Monoclinic Ti2VPd8 from first principles

The starting structure is a calculated one from the Alexandria database (agm003513949).

How was it computed?
We optimised the atoms and lattice with plane-wave PBEsol in Quantum ESPRESSO, keeping the symmetry. We then ran r2SCAN (GPAW) on the result. For comparison we relaxed it with the machine-learned potential SevenNet-0.

Computing times, on virtual CPUs of a shared Intel Xeon server
Method | k-points | One run
PBEsol (Quantum ESPRESSO) | 9×6×9 | 5.9 min on 16 CPUs
OFR2 (VASP) | 9×6×9 | not given
r2SCAN (GPAW) | 9×6×9 | not given
SevenNet-0 | n/a | under 1 s on 1 CPU
One run is the wall time to compute the 11-atom cell from scratch, at fixed geometry with those k-points, plus any analysis of its bands, orbitals and charges, which differs between methods.

The density of states is a broadened average over interpolated bands, and can be 20% or more from the value at the Fermi level itself. The k-mesh alone can make changes of about 3% in the density of states, so its trend here is hardly resolved.

What does the calculation predict?
Formation energy (eV/atom): PBEsol gives −0.486, SevenNet-0 gives −0.511
Volume per atom (Å³): PBEsol gives 14.51, SevenNet-0 gives 15.24
Bulk modulus (GPa): SevenNet-0 gives 160
Density of states within 0.4 eV of E_F (states/eV per atom): PBEsol gives 0.73, r2SCAN gives 0.67

It has no band gap in PBEsol.

What is known of its stability?
At 0 K, SevenNet-0 finds it unstable, with imaginary vibration at the zone centre (down to 54i cm⁻¹).

Where are the atoms?
data_Ti2VPd8
_symmetry_space_group_name_H-M 'C2/m'
_symmetry_Int_Tables_number 12
_cell_length_a 13.805
_cell_length_b 3.896
_cell_length_c 6.252
_cell_angle_alpha 90
_cell_angle_beta 108.35
_cell_angle_gamma 90
loop_
_atom_site_label
_atom_site_fract_x
_atom_site_fract_y
_atom_site_fract_z
Ti1 0.2818 0 0.3414
V1 0 0 0
Pd1 0.1013 0 0.4487
Pd2 0.8226 0 0.0878
Pd3 0.6425 0 0.1917
Pd4 0.4595 0 0.2664